Computed properties of Mn2Fe2PtNi3 (C2/m)

This crystal was modelled from Mn2Fe2PdNi3 (C2/m; itself made from NiFe by substitution) by replacing Pd by Pt.

The geometry is from PBEsol (420 eV cutoff) under symmetry constraints. Single-point runs followed with the hybrid HSE06. Values from the machine-learned potential PET-OMat-S follow a separate relaxation.

Computing times, on virtual CPUs of a shared AMD EPYC server
Method | k-points | One run
PBEsol | 6×6×4 | 3 min on 8 CPUs
r2SCAN | 6×6×4 | 2 min on 4 CPUs
HSE06 | 6×6×4 | 6.2 min on 16 CPUs
HSEsol | 6×6×4 | 6 min on 16 CPUs
PET-OMat-S | n/a | under 1 s on 1 CPU
PBEsol+DMFT (w2dynamics) | 8×8×8 | not given
One run is the wall time to compute the 16-atom cell from scratch, at fixed geometry with those k-points, plus any analysis of its bands, orbitals and charges, which differs between methods. DMFT's k-points and times are for primitive cells, which can have fewer atoms, and one run covers its bands and all the iterations of its loop.

The formation energy's elemental references include antiferromagnetic fcc Mn. HSE06 tends to make a metal's bands too wide and its moments too large, so a GGA is often nearer to measurement. Bulk Mn2Fe2PtNi3 was computed with one antiparallel order, which can lower its symmetry. At its relaxed geometry under PBEsol, the parallel order ends about 100 meV per magnetic atom higher, and no other order was tried.

The crystal is monoclinic (C2/m). Its 16-atom cell in POSCAR format:
Mn2Fe2PtNi3
1.0
0 5.0724 0
2.932 0 -4.1335
-5.8884 0 -4.2018
Mn Fe Ni Pt
4 4 6 2
Direct
0.75 0.25 0.75
0.25 0.25 0.75
0.25 0.75 0.25
0.75 0.75 0.25
0.75 0.75 0.75
0.25 0.75 0.75
0.25 0.25 0.25
0.75 0.25 0.25
0 0.5 0.5
0 0 0
0 0.5 0
0.5 0 0
0.5 0.5 0.5
0.5 0 0.5
0 0 0.5
0.5 0.5 0

Formation energy (eV/atom): PBEsol gives −0.079, PET-OMat-S gives −0.083
Spin moment per atom (μB): PBEsol gives 0.00, HSE06 gives 0.11
Volume per atom (Å³): PBEsol gives 11.62, PET-OMat-S gives 12.31
Bulk modulus (GPa): PET-OMat-S gives 109

It has no band gap in PBEsol, and the states at the Fermi level are mainly Fe d and Ni d. It has none in HSE06 or HSEsol either. Dynamical mean-field theory (PBEsol+DMFT in w2dynamics; U = 6.6 eV and J = 0.82 eV on Fe d; U = 6 eV and J = 0.76 eV on Mn d; U = 8.5 eV and J = 0.93 eV on Ni d) describes the paramagnet at 600 K. Such results depend on U and J. The paramagnet is a bad metal, in which d electrons of Mn and Fe scatter too strongly to form quasiparticles, so it has no mass enhancement. It has unscreened d moments of up to 3.2 μB.

At 0 K, PET-OMat-S finds no imaginary vibration in a supercell of 64 atoms.